Relaxed structures: SnTiO3

The amount of Al in SnTiO3 was varied, by putting it in place of one Sn atom in cells of 50 and 20 atoms. In each cell the atoms and the lattice relaxed.

SnTiO3 (P4mm), relaxed in rVV10:
{"group": "P4mm", "cell": {"a": 3.841, "c": 4.641}, "sites": [["O", "1a", 0, 0, 0.6281], ["O", "2c", 0, 0.5, 0.1243], ["Sn", "1b", 0.5, 0.5, 0.4324], ["Ti", "1a", 0, 0, 0.0016]]}

SnTiO3 (P4mm), relaxed in r2SCAN+rVV10:
{"group": "P4mm", "cell": {"a": 3.806, "c": 4.46}, "sites": [["O", "1a", 0, 0, 0.6188], ["O", "2c", 0, 0.5, 0.1278], ["Sn", "1b", 0.5, 0.5, 0.4332], ["Ti", "1a", 0, 0, 0.0032]]}

Al substituting for Sn in SnTiO3 (P4mm), 10% Al, spin-polarized, relaxed in rVV10:
50
Lattice="0.0023 -0.0022 9.2031 3.8519 7.6997 4.6007 -7.7025 3.8515 -4.6043" pbc="T T T"
O -7.679 3.878 -1.727
O -3.885 3.862 -1.725
Ti -3.863 3.84 0.007
Ti -3.837 7.683 0.006
O -1.92 3.794 0.534
O -3.792 9.626 0.531
O 0.129 1.931 0.572
O -5.792 3.853 0.617
O -3.854 5.754 0.616
O -1.915 7.637 0.585
O -5.752 7.693 0.615
Sn -5.773 5.775 1.938
Sn -1.852 1.94 2.043
Sn -1.972 5.871 2.044
Sn -1.939 9.712 2.046
O -3.844 3.734 2.881
O 0.043 3.838 2.876
O -3.735 7.699 2.88
O 0.004 7.693 2.891
Ti -0.005 0.012 4.609
Ti -3.779 3.771 4.623
Ti 0.021 3.857 4.608
Ti 3.78 7.632 4.624
Ti 0.004 7.696 4.636
Ti -3.771 7.764 4.622
O -1.922 3.898 5.136
O -3.897 9.621 5.134
O 0.013 1.942 5.218
O -5.779 3.971 5.174
O -3.97 5.763 5.172
O 0.063 5.779 5.191
O -5.762 7.573 5.172
O -1.927 7.632 5.184
O 1.936 7.761 5.184
O -0.052 9.615 5.191
Al -5.771 5.772 5.427
Sn -1.869 1.831 6.643
Sn 1.835 5.723 6.646
Sn -2.003 5.762 6.648
Sn -1.83 9.674 6.643
O 0.007 3.957 7.485
O -3.856 7.657 7.477
O 0.006 7.696 7.492
Ti -0.06 3.92 9.227
Ti 0.006 7.697 9.238
O 0.072 5.765 9.787
O 1.925 7.756 9.79
O -0.059 9.628 9.785
Sn 1.941 5.693 11.25
O 3.748 7.696 12.085

Al substituting for Sn in SnTiO3 (P4mm), 25% Al, spin-polarized, relaxed in rVV10:
20
Lattice="3.9033 3.8567 4.686 -3.9033 3.8567 -4.686 -3.8074 3.8567 4.6086" pbc="T T T"
Ti -3.804 3.921 -0.023
Ti -3.804 7.663 -0.023
Ti -0.06 3.886 0.129
Ti -0.06 7.698 0.129
O -3.833 5.792 0.444
O -5.752 7.858 0.548
O 0.16 1.935 0.605
O -1.948 3.834 0.643
O -1.948 7.75 0.643
O 0.053 5.792 0.71
Sn -2.031 5.792 2.002
Sn 1.713 5.792 2.259
O 0.161 4.054 2.925
O 0.161 7.53 2.925
O -3.786 7.876 2.989
O -1.849 7.582 5.234
O -0.041 5.792 5.381
Al -1.865 5.792 5.535
Sn 1.615 5.792 6.951
O 0.117 7.565 7.675
